Computed properties of LaYIr2Zn (Pmmn)

LaYIr2Zn was modelled from La2Ir2Zn (Immm) by making a 2 + 2 superlattice of La and Y (100) planes (on the ordered crystal's own axes).

We optimised the atoms and lattice with plane-wave r2SCAN in VASP, keeping the symmetry. For comparison we relaxed it with PBEsol (Quantum ESPRESSO) and the machine-learned potential SevenNet-0.

Computing times, on virtual CPUs of a shared Intel Xeon server
Method | k-points | One run
r2SCAN (VASP) | 6×4×4 | not given
r2SCAN (GPAW) | 6×4×4 | 6.9 h on 8 CPUs
PBEsol (Quantum ESPRESSO) | 6×4×4 | not given
SevenNet-0 | n/a | under 1 s on 1 CPU
One run is the wall time to compute the 20-atom cell from scratch, at fixed geometry with those k-points, plus any analysis of its bands, orbitals and charges, which differs between methods.

The density of states is a broadened average over interpolated bands, and can be 20% or more from the value at the Fermi level itself.

The crystal is orthorhombic, Pmmn (No. 59, origin choice 1), with a = 5.902 Å, b = 8.467 Å, c = 8.401 Å. Its sites are Zn 2a (0, 0, 0.377), 2a (0, 0, 0.873); Y 4e (0, 0.302, 0.620); La 4e (0, 0.301, 0.129); Ir 4f (0.258, 0, 0.621), 4f (0.262, 0, 0.131).

Formation energy (eV/atom): r2SCAN gives −0.803, PBEsol gives −0.662, SevenNet-0 gives −0.716
Volume per atom (Å³): r2SCAN gives 20.99, PBEsol gives 20.38, SevenNet-0 gives 21.49
Bulk modulus (GPa): SevenNet-0 gives 106
Density of states within 0.4 eV of E_F (states/eV per atom): r2SCAN gives 0.53, PBEsol gives 0.58

It has no band gap in r2SCAN.

At 0 K, SevenNet-0 finds no imaginary vibration in a supercell of 40 atoms.